Relaxed structures: HfCu

Films of HfCu with (110) faces were cut to different thicknesses. Each has the bulk's composition, and bare surfaces. The in-plane lattice was held at the bulk's, and all atoms relaxed.

The (110) surface of HfCu (Pm-3m), 4.5 Å film, relaxed in PBEsol (VASP):
4
Lattice="3.1913 0 0 0 4.5132 0 0 0 15.2567" pbc="T T F"
Hf 0 2.257 6.484
Cu 1.596 0 6.725
Cu 1.596 2.257 8.532
Hf 0 0 8.773

The (110) surface of HfCu (Pm-3m), 6.8 Å film, relaxed in PBEsol (VASP):
6
Lattice="3.1913 0 0 0 4.5132 0 0 0 17.5134" pbc="T T F"
Hf 0 2.257 6.514
Cu 1.596 0 6.62
Hf 0 0 8.757
Cu 1.596 2.257 8.757
Cu 1.596 0 10.894
Hf 0 2.257 11

The (110) surface of HfCu (Pm-3m), 9.0 Å film, relaxed in PBEsol (VASP):
8
Lattice="3.1913 0 0 0 4.5132 0 0 0 19.7701" pbc="T T F"
Hf 0 2.257 6.487
Cu 1.596 0 6.719
Cu 1.596 2.257 8.572
Hf 0 0 8.833
Hf 0 2.257 10.937
Cu 1.596 0 11.198
Cu 1.596 2.257 13.051
Hf 0 0 13.283

The (110) surface of HfCu (Pm-3m), 11.3 Å film, relaxed in PBEsol (VASP):
10
Lattice="3.1913 0 0 0 4.5132 0 0 0 22.0268" pbc="T T F"
Hf 0 2.257 6.503
Cu 1.596 0 6.671
Cu 1.596 2.257 8.656
Hf 0 0 8.799
Cu 1.596 0 11.013
Hf 0 2.257 11.013
Hf 0 0 13.228
Cu 1.596 2.257 13.371
Cu 1.596 0 15.355
Hf 0 2.257 15.524
